Computed properties of BaMgPt2Si (I-4m2)

This crystal was built from BaMgPt2Al (I-4m2) by replacing Al by Si.

How was it computed?
We optimised the atoms and lattice with plane-wave r2SCAN in our DFT code, keeping the symmetry. For comparison we relaxed it with the hybrid HSE06 (our DFT code).

Computing times, on virtual CPUs of a shared AMD EPYC server
Method | k-points | One run
r2SCAN (our DFT code) | 9×9×9 | 68 s on 1 CPU
TM (VASP) | 9×9×9 | not given
SCAN (GPAW) | 9×9×9 | not given
HSE06 (our DFT code) | 7×7×7 | 50 s on 4 CPUs
One run is the wall time to compute the 5-atom cell from scratch, at fixed geometry with those k-points, plus any analysis of its bands, orbitals and charges, which differs between methods.

The plasma energy is the unscreened one, from the bands' slopes on the Fermi surface, which was sampled on a fine grid of its own, and not on the k-mesh. It is not the plasmon's energy, which is shifted by transitions between bands. Among metals that have been measured, Drude fits to optical data mostly come within 10% of such values for simple and noble metals. They are up to about 40% lower for transition metals and their compounds, and lower still for strongly correlated ones. The mean over directions is a root mean square, and can be far from the value in any one direction: here the values in the basal plane and along c differ by a factor of up to 1.6. Spin-orbit coupling can matter with Pt: in tests on metals with 5d elements, it lowered the plasma energy by 5% typically and 17% at most. The resistivity is only the part that phonons cause in a perfect, ordered crystal, by the Boltzmann equation with harmonic phonons and no thermal expansion. In tests, half of 74 compounds measured 1.1 to 2 times r2SCAN's value, or 1.2 to 2.1 times PBEsol's, in part from their defects. A quarter measured more, carbides often several times as much, and a few about a third less than was computed. Spin-orbit coupling is left out, and can matter with Pt: in tests with Ta, W, Re, Ir and Pt, leaving it out put the resistivity 4 to 36% low. The mean over directions is the inverse of the mean conductivity, and is near a polycrystal's value. HSE06 tends to make a metal's bands too wide and its moments too large, so a GGA is often nearer to measurement.

What does the calculation predict?
Method | Formation energy (eV/atom) | Volume per atom (Å³) | Resistivity from phonons at 300 K (mean over directions), in μΩ cm | Drude plasma energy (mean over directions), in eV
r2SCAN | −0.817 | 21.12 | 37.9 | 4.68
HSE06 | −0.821 | 21.10 | n/a | n/a

It has no band gap in r2SCAN. It has none in HSE06 either. Local-orbital optB88-vdW in the program CP2K has no result, as it failed a test of convergence.

What is known of its stability?
At 0 K, r2SCAN finds no imaginary vibration in a supercell of 135 atoms.

Where are the atoms?
The crystal is tetragonal (I-4m2). Its primitive cell in extended XYZ format, in Å:
5
Lattice="-4.3503 0 0 0 4.3503 0 2.1751 -2.1751 -5.581" pbc="T T T"
Mg 0 2.175 -2.791
Si -2.175 0 -2.791
Ba 0 0 0
Pt -2.175 2.175 -1.469
Pt 0 0 -4.112